Relaxed structures: Hf3Nb5N8

In Hf3Nb5N8, every Nb atom was replaced by V, Ta or W. Each began in the structure of Hf3Nb5N8, and the atoms and the lattice relaxed within its symmetry.

Hf3W5N8 (Pmm2), held on the lattice of Hf3Nb5N8, relaxed in PBEsol:
{"group": "Pmm2", "cell": {"a": 3.016, "b": 10.935, "c": 5.232}, "sites": [["Hf", "1b", 0, 0.5, 0.3344], ["Hf", "2h", 0.5, 0.249, 0.17], ["N", "2g", 0, 0.1193, 0.9893], ["N", "2g", 0, 0.3759, 0.9829], ["N", "2h", 0.5, 0.1216, 0.5125], ["N", "2h", 0.5, 0.3712, 0.5189], ["W", "1a", 0, 0, 0.3184], ["W", "1c", 0.5, 0, 0.8317], ["W", "1d", 0.5, 0.5, 0.8397], ["W", "2g", 0, 0.2484, 0.6643]]}
